Relaxed structures: TiPt3

In TiPt3, one Ti atom in 8 was replaced by La or Er. All runs used one cell of 32 atoms, in which the atoms and the lattice relaxed.

TiPt3 (Pm-3m), relaxed in BEEF-vdW (VASP):
{"group": "Pm-3m", "cell": {"a": 3.964}, "sites": [["Pt", "3c", 0, 0.5, 0.5], ["Ti", "1a", 0, 0, 0]]}

La substituting for Ti in TiPt3 (Pm-3m), 1 in 8, relaxed in r2SCAN (our DFT code):
{"group": "Pm-3m", "cell": {"a": 7.918}, "sites": [["La", "1a", 0, 0, 0], ["Pt", "12i", 0, 0.2605, 0.2605], ["Pt", "12j", 0.2525, 0.2525, 0.5], ["Ti", "1b", 0.5, 0.5, 0.5], ["Ti", "3c", 0, 0.5, 0.5], ["Ti", "3d", 0, 0, 0.5]]}

La substituting for Ti in TiPt3 (Pm-3m), 1 in 8, relaxed in PBEsol (our DFT code):
{"group": "Pm-3m", "cell": {"a": 7.87}, "sites": [["La", "1a", 0, 0, 0], ["Pt", "12i", 0, 0.2596, 0.2596], ["Pt", "12j", 0.2523, 0.2523, 0.5], ["Ti", "1b", 0.5, 0.5, 0.5], ["Ti", "3c", 0, 0.5, 0.5], ["Ti", "3d", 0, 0, 0.5]]}

La substituting for Ti in TiPt3 (Pm-3m), 1 in 8, relaxed in BEEF-vdW (VASP):
{"group": "Pm-3m", "cell": {"a": 8.007}, "sites": [["La", "1a", 0, 0, 0], ["Pt", "12i", 0, 0.2604, 0.2604], ["Pt", "12j", 0.2525, 0.2525, 0.5], ["Ti", "1b", 0.5, 0.5, 0.5], ["Ti", "3c", 0, 0.5, 0.5], ["Ti", "3d", 0, 0, 0.5]]}

La substituting for Ti in TiPt3 (Pm-3m), 1 in 8, relaxed in r2SCAN+SOC (our DFT code):
{"group": "Pm-3m", "cell": {"a": 7.913}, "sites": [["La", "1a", 0, 0, 0], ["Pt", "12i", 0, 0.2605, 0.2605], ["Pt", "12j", 0.2524, 0.2524, 0.5], ["Ti", "1b", 0.5, 0.5, 0.5], ["Ti", "3c", 0, 0.5, 0.5], ["Ti", "3d", 0, 0, 0.5]]}

La substituting for Ti in TiPt3 (Pm-3m), 1 in 8, relaxed in HSE06 (our DFT code):
{"group": "Pm-3m", "cell": {"a": 7.893}, "sites": [["La", "1a", 0, 0, 0], ["Pt", "12i", 0, 0.2602, 0.2602], ["Pt", "12j", 0.2525, 0.2525, 0.5], ["Ti", "1b", 0.5, 0.5, 0.5], ["Ti", "3c", 0, 0.5, 0.5], ["Ti", "3d", 0, 0, 0.5]]}

La substituting for Ti in TiPt3 (Pm-3m), 1 in 8, relaxed in HSE12s (our DFT code):
{"group": "Pm-3m", "cell": {"a": 7.88}, "sites": [["La", "1a", 0, 0, 0], ["Pt", "12i", 0, 0.2604, 0.2604], ["Pt", "12j", 0.2526, 0.2526, 0.5], ["Ti", "1b", 0.5, 0.5, 0.5], ["Ti", "3c", 0, 0.5, 0.5], ["Ti", "3d", 0, 0, 0.5]]}
